CsKRb2Mg4As4 (I4mm)

CsKRb2Mg4As4 was built from CsRbMg2Sb2 (P4mm) by replacing 50% of the Cs by K in an ordered pattern, then replacing Sb by As.

The geometry is from r2SCAN (our DFT code, 500 eV cutoff) under symmetry constraints. Values from the hybrid HSE06 (our DFT code), PBEsol (our DFT code) and r2SCAN+D3(BJ)-ATM+SOC (our DFT code) follow a separate relaxation.

Computing times, on virtual CPUs of a shared AMD EPYC server
Method | k-points | One run
r2SCAN (our DFT code) | 4×4×4 | 61 s on 1 CPU
PBEsol (our DFT code) | 4×4×4 | 35 s on 1 CPU
r2SCAN+D3(BJ)-ATM+SOC (our DFT code) | 4×4×4 | 68 s on 2 CPUs
RS-DDH (our DFT code) | 2×2×2 | 51 s on 1 CPU
HSE06 (our DFT code) | 3×3×3 | 59 s on 2 CPUs
One run is the wall time to compute the 12-atom cell from scratch, at fixed geometry with those k-points, plus any analysis of its bands, orbitals and charges, which differs between methods. One run of RS-DDH (our DFT code) leaves out the run for its permittivity. Semilocal runs correct the energies, forces and stresses of HSE06 (our DFT code) for a coarse k-mesh, and a single run's time leaves them out.

The HSE06 k-mesh is coarse, which can put its gap about 0.05 eV off.

Band gap (eV): r2SCAN gives 1.64, HSE06 gives 1.76, PBEsol gives 1.12, r2SCAN+D3(BJ)-ATM+SOC gives 1.66
Formation energy (eV/atom): r2SCAN gives −0.835, HSE06 gives −0.762, PBEsol gives −0.671, r2SCAN+D3(BJ)-ATM+SOC gives −0.846
Volume per atom (Å³): r2SCAN gives 28.97, HSE06 gives 29.16, PBEsol gives 28.29, r2SCAN+D3(BJ)-ATM+SOC gives 28.30
Mean static permittivity: r2SCAN gives 10.7
Bulk modulus (GPa): HSE06 gives 23, PBEsol gives 24
Harmonic-mean electron mass (m_e): r2SCAN gives 0.171, HSE06 gives 0.161, PBEsol gives 0.135, r2SCAN+D3(BJ)-ATM+SOC gives 0.174

In r2SCAN the gap is indirect; the valence edge is mainly As p; the conduction edge is mainly As s and Rb s. Local-orbital PBEsol in the program CP2K has no result, as it failed a test of convergence.

At 0 K, r2SCAN finds no imaginary vibration at the zone centre.

Tetragonal, I4mm (No. 107), with a = 6.506 Å, c = 16.424 Å
Mg 8c (0.249, 0.249, 0.3244)
Rb 4b (0, 1/2, 0.1465)
As 2a (0, 0, 0.2332), 2a (0, 0, 0.7388), 4b (0, 1/2, 0.4133)
K 2a (0, 0, 0.9914)
Cs 2a (0, 0, 0.5107)